Relaxed structures: TiW4

Films of TiW4 were cut with (100), (110) or (101) faces. Each has the bulk's composition, and bare surfaces. Indices refer to the conventional cell of the ordered crystal (I4/m). On the cubic axes of the simpler crystal in which Ti and W aren't told apart, (100) is of the type {210}, (110) is of the type {310} and (101) is of the type {521}. The in-plane lattice was held at the bulk's, and all atoms relaxed.

TiW4 (I4/m), relaxed in r2SCAN+SOC:
{"group": "I4/m", "cell": {"a": 7.086, "c": 3.156}, "sites": [["Ti", "2b", 0, 0, 0.5], ["W", "8h", 0.1027, 0.3029, 0]]}

The (100) surface of TiW4 (I4/m), 10.6 Å film, relaxed in r2SCAN:
15
Lattice="7.0848 0 0 0 3.1551 0 0 0 22.8317" pbc="T T F"
W 6.401 0 6.689
W 1.268 1.578 7.186
Ti 3.464 0 7.761
W 5.654 1.578 8.638
W 0.727 0 9.29
W 2.824 1.578 9.988
W 4.928 0 10.704
Ti 0 1.578 11.416
W 2.157 0 12.127
W 4.261 1.578 12.844
W 6.357 0 13.542
W 1.431 1.578 14.194
Ti 3.621 0 15.07
W 5.817 1.578 15.646
W 0.684 0 16.143

The (100) surface of TiW4 (I4/m), 10.6 Å film, relaxed in PBEsol:
15
Lattice="7.045 0 0 0 3.1369 0 0 0 22.8317" pbc="T T F"
W 6.371 0 6.711
W 1.275 1.568 7.213
Ti 3.443 0 7.783
W 5.617 1.568 8.652
W 0.721 0 9.307
W 2.813 1.568 9.992
W 4.906 0 10.713
Ti 0 1.568 11.416
W 2.139 0 12.118
W 4.232 1.568 12.84
W 6.324 0 13.525
W 1.428 1.568 14.18
Ti 3.602 0 15.049
W 5.77 1.568 15.619
W 0.674 0 16.121

The (100) surface of TiW4 (I4/m), 10.6 Å film, relaxed in r2SCAN+SOC:
15
Lattice="7.0858 0 0 0 3.1558 0 0 0 22.8317" pbc="T T F"
W 6.396 0 6.681
W 1.27 1.578 7.189
Ti 3.472 0 7.757
W 5.655 1.578 8.637
W 0.726 0 9.289
W 2.827 1.578 9.984
W 4.928 0 10.708
Ti 0 1.578 11.416
W 2.158 0 12.124
W 4.259 1.578 12.847
W 6.36 0 13.542
W 1.431 1.578 14.195
Ti 3.613 0 15.075
W 5.816 1.578 15.643
W 0.69 0 16.15

The (110) surface of TiW4 (I4/m), 10.0 Å film, relaxed in r2SCAN+SOC:
10
Lattice="5.253 -0.0003 0 -0.9478 3.0101 0 0 0 22.0125" pbc="T T F"
W 3.718 1.171 6.673
W 1.513 2.131 7.486
Ti 4.302 3.009 8.477
W 2.835 0.893 9.502
W 0.476 1.804 10.532
W 3.355 2.711 11.48
W 1.944 0.612 12.511
Ti -0.47 1.506 13.535
W 2.318 2.384 14.526
W 1.061 0.334 15.34

The (101) surface of TiW4 (I4/m), 8.6 Å film, relaxed in r2SCAN:
15
Lattice="5.2522 -0.0001 0 -0.4738 5.2308 0 0 0 21.0104" pbc="T T F"
W 2.829 4.088 6.677
W 4.195 1.952 7.169
Ti -0.04 4.827 7.564
W 1.393 2.515 8.172
W 2.878 0.259 8.747
W 3.787 3.207 9.375
W -0.004 0.969 9.922
Ti 0.947 3.933 10.505
W 2.373 1.665 11.088
W 3.36 4.658 11.636
W 4.743 2.375 12.264
W 0.975 0.12 12.838
Ti 1.935 3.039 13.446
W 3.426 0.683 13.841
W 4.318 3.777 14.333

The (101) surface of TiW4 (I4/m), 8.6 Å film, relaxed in PBEsol:
15
Lattice="5.2227 0 0 -0.471 5.2014 0 0 0 21.0104" pbc="T T F"
W 2.824 4.065 6.703
W 4.179 1.93 7.183
Ti -0.036 4.8 7.579
W 1.386 2.504 8.184
W 2.856 0.258 8.765
W 3.773 3.195 9.38
W -0.003 0.959 9.924
Ti 0.942 3.91 10.505
W 2.358 1.66 11.087
W 3.334 4.626 11.63
W 4.722 2.362 12.246
W 0.969 0.116 12.827
Ti 1.92 3.021 13.432
W 3.399 0.69 13.827
W 4.283 3.756 14.308

The (101) surface of TiW4 (I4/m), 8.6 Å film, relaxed in r2SCAN+SOC:
15
Lattice="5.253 -0.0001 0 -0.4739 5.2316 0 0 0 21.0104" pbc="T T F"
W 2.831 4.093 6.675
W 4.196 1.94 7.168
Ti -0.037 4.82 7.555
W 1.397 2.511 8.173
W 2.876 0.259 8.751
W 3.79 3.209 9.374
W -0.004 0.97 9.921
Ti 0.947 3.933 10.505
W 2.373 1.665 11.089
W 3.358 4.657 11.636
W 4.746 2.375 12.259
W 0.972 0.123 12.837
Ti 1.932 3.046 13.456
W 3.426 0.694 13.842
W 4.317 3.774 14.335
